Relaxed structures: MgSnO3

In MgSnO3, one Sn atom in 8 was replaced by Si, In or Ta. All runs used one cell of 40 atoms, in which the atoms and the lattice relaxed.

Si substituting for Sn in MgSnO3 (R-3), 1 in 8, relaxed in PBEsol:
{"group": "R3", "cell": {"a": 10.442, "c": 14.05}, "sites": [["Mg", "3a", 0, 0, 0.3573], ["Mg", "3a", 0, 0, 0.6441], ["Mg", "9b", 0.0041, 0.4997, 0.3592], ["Mg", "9b", 0.0094, 0.5052, 0.6409], ["O", "9b", 0.0028, 0.1399, 0.7561], ["O", "9b", 0.0036, 0.3536, 0.2519], ["O", "9b", 0.0162, 0.1825, 0.0848], ["O", "9b", 0.0172, 0.6834, 0.0831], ["O", "9b", 0.018, 0.827, 0.5842], ["O", "9b", 0.1518, 0.1518, 0.249], ["O", "9b", 0.1548, 0.1427, 0.9066], ["O", "9b", 0.1598, 0.4821, 0.0856], ["Si", "3a", 0, 0, 0.8443], ["Sn", "3a", 0, 0, 0.1476], ["Sn", "9b", 0.1662, 0.3343, 0.1858], ["Sn", "9b", 0.1702, 0.8276, 0.4818]]}

In substituting for Sn in MgSnO3 (R-3), 1 in 8, spin-polarized, relaxed in PBEsol:
{"group": "R3", "cell": {"a": 10.578, "c": 14.121}, "sites": [["In", "3a", 0, 0, 0.8571], ["Mg", "3a", 0, 0, 0.3574], ["Mg", "3a", 0, 0, 0.6468], ["Mg", "9b", 0.1665, 0.832, 0.6901], ["Mg", "9b", 0.1666, 0.8321, 0.9764], ["O", "9b", 0.0022, 0.3502, 0.2485], ["O", "9b", 0.0036, 0.8525, 0.2491], ["O", "9b", 0.0151, 0.832, 0.582], ["O", "9b", 0.0187, 0.1819, 0.084], ["O", "9b", 0.019, 0.6822, 0.0845], ["O", "9b", 0.1549, 0.0036, 0.748], ["O", "9b", 0.1623, 0.6865, 0.5837], ["O", "9b", 0.164, 0.4818, 0.0844], ["Sn", "3a", 0, 0, 0.1475], ["Sn", "9b", 0.1665, 0.8328, 0.1859], ["Sn", "9b", 0.1669, 0.3341, 0.4805]]}

Ta substituting for Sn in MgSnO3 (R-3), 1 in 8, relaxed in PBEsol:
{"group": "R3", "cell": {"a": 10.598, "c": 14.101}, "sites": [["Mg", "3a", 0, 0, 0.3548], ["Mg", "3a", 0, 0, 0.6415], ["Mg", "9b", 0.0033, 0.5001, 0.3575], ["Mg", "9b", 0.1657, 0.3335, 0.9776], ["O", "9b", 0.0004, 0.8505, 0.249], ["O", "9b", 0.0005, 0.651, 0.7513], ["O", "9b", 0.0022, 0.3534, 0.2492], ["O", "9b", 0.0172, 0.8296, 0.5831], ["O", "9b", 0.0173, 0.1835, 0.0841], ["O", "9b", 0.1469, 0.0035, 0.7531], ["O", "9b", 0.1675, 0.4817, 0.0838], ["O", "9b", 0.1707, 0.1554, 0.9142], ["Sn", "3a", 0, 0, 0.1454], ["Sn", "9b", 0.0016, 0.501, 0.8541], ["Sn", "9b", 0.0039, 0.5013, 0.1443], ["Ta", "3a", 0, 0, 0.8544]]}
